Relaxed structures: Cd4HgS4Te

In Cd4HgS4Te, every Cd atom was replaced by Mg, Mn or Zn. Each began in the structure of Cd4HgS4Te, and the atoms and the lattice relaxed within its symmetry.

Cd4HgS4Te (Cm), relaxed in r2SCAN (VASP):
{"group": "Cm", "cell": {"a": 14.126, "b": 4.274, "c": 10.432, "beta": 119.89}, "sites": [["Cd", "2a", 0.1067, 0.5, 0.4264], ["Cd", "2a", 0.1953, 0, 0.8053], ["Cd", "2a", 0.3192, 0.5, 0.2045], ["Cd", "2a", 0.3946, 0, 0.5924], ["Hg", "2a", 0.4853, 0.5, 0.9725], ["S", "2a", 0.2041, 0, 0.565], ["S", "2a", 0.2924, 0.5, 0.9436], ["S", "2a", 0.4059, 0, 0.3544], ["S", "2a", 0.4926, 0.5, 0.7315], ["Te", "2a", 0.1036, 0.5, 0.1543]]}

Mg4HgS4Te (Cm), relaxed in PBEsol (VASP):
{"group": "Cm", "cell": {"a": 13.645, "b": 4.16, "c": 10.078, "beta": 120.28}, "sites": [["Hg", "2a", 0.4843, 0.5, 0.9697], ["Mg", "2a", 0.1076, 0.5, 0.436], ["Mg", "2a", 0.1942, 0, 0.8043], ["Mg", "2a", 0.3263, 0.5, 0.2059], ["Mg", "2a", 0.3928, 0, 0.5897], ["S", "2a", 0.2043, 0, 0.5671], ["S", "2a", 0.2856, 0.5, 0.9403], ["S", "2a", 0.4064, 0, 0.3539], ["S", "2a", 0.4898, 0.5, 0.7208], ["Te", "2a", 0.1088, 0.5, 0.1621]]}

Mn4HgS4Te (Cm), spin-polarized, relaxed in PBEsol (VASP):
{"group": "Cm", "cell": {"a": 13.395, "b": 4.072, "c": 9.878, "beta": 120.62}, "sites": [["Hg", "2a", 0.4815, 0.5, 0.9689], ["Mn", "2a", 0.1106, 0.5, 0.4407], ["Mn", "2a", 0.1908, 0, 0.8009], ["Mn", "2a", 0.3273, 0.5, 0.2071], ["Mn", "2a", 0.3921, 0, 0.5846], ["S", "2a", 0.206, 0, 0.5683], ["S", "2a", 0.28, 0.5, 0.939], ["S", "2a", 0.4084, 0, 0.3517], ["S", "2a", 0.4876, 0.5, 0.7159], ["Te", "2a", 0.1157, 0.5, 0.173]]}

Zn4HgS4Te (Cm), relaxed in PBEsol (VASP):
{"group": "Cm", "cell": {"a": 13.141, "b": 3.934, "c": 9.74, "beta": 120.07}, "sites": [["Hg", "2a", 0.0194, 0, 0.035], ["S", "2a", 0.0104, 0, 0.2865], ["S", "2a", 0.0901, 0.5, 0.6472], ["S", "2a", 0.2203, 0, 0.057], ["S", "2a", 0.2919, 0.5, 0.4285], ["Te", "2a", 0.3846, 0, 0.8242], ["Zn", "2a", 0.1079, 0.5, 0.418], ["Zn", "2a", 0.1772, 0, 0.7931], ["Zn", "2a", 0.3079, 0.5, 0.1985], ["Zn", "2a", 0.3903, 0, 0.5621]]}

Mn4HgS4Te (Cm), held on the lattice of Cd4HgS4Te, spin-polarized, relaxed in r2SCAN (VASP):
{"group": "Cm", "cell": {"a": 14.126, "b": 4.275, "c": 10.431, "beta": 119.9}, "sites": [["Hg", "2a", 0.4862, 0.5, 0.9744], ["Mn", "2a", 0.1063, 0.5, 0.4338], ["Mn", "2a", 0.1935, 0, 0.8008], ["Mn", "2a", 0.3226, 0.5, 0.2041], ["Mn", "2a", 0.395, 0, 0.5907], ["S", "2a", 0.2039, 0, 0.5647], ["S", "2a", 0.2846, 0.5, 0.9407], ["S", "2a", 0.4071, 0, 0.3535], ["S", "2a", 0.491, 0.5, 0.7225], ["Te", "2a", 0.1098, 0.5, 0.1646]]}

Mn4HgS4Te (Cm), held on the lattice of Cd4HgS4Te, spin-polarized, relaxed in PBEsol (VASP):
{"group": "Cm", "cell": {"a": 14.001, "b": 4.233, "c": 10.341, "beta": 119.79}, "sites": [["Hg", "2a", 0.4852, 0.5, 0.9742], ["Mn", "2a", 0.1065, 0.5, 0.4348], ["Mn", "2a", 0.1929, 0, 0.8001], ["Mn", "2a", 0.3231, 0.5, 0.204], ["Mn", "2a", 0.3951, 0, 0.5899], ["S", "2a", 0.2038, 0, 0.5645], ["S", "2a", 0.2836, 0.5, 0.9403], ["S", "2a", 0.4071, 0, 0.3531], ["S", "2a", 0.4909, 0.5, 0.7217], ["Te", "2a", 0.1116, 0.5, 0.1672]]}
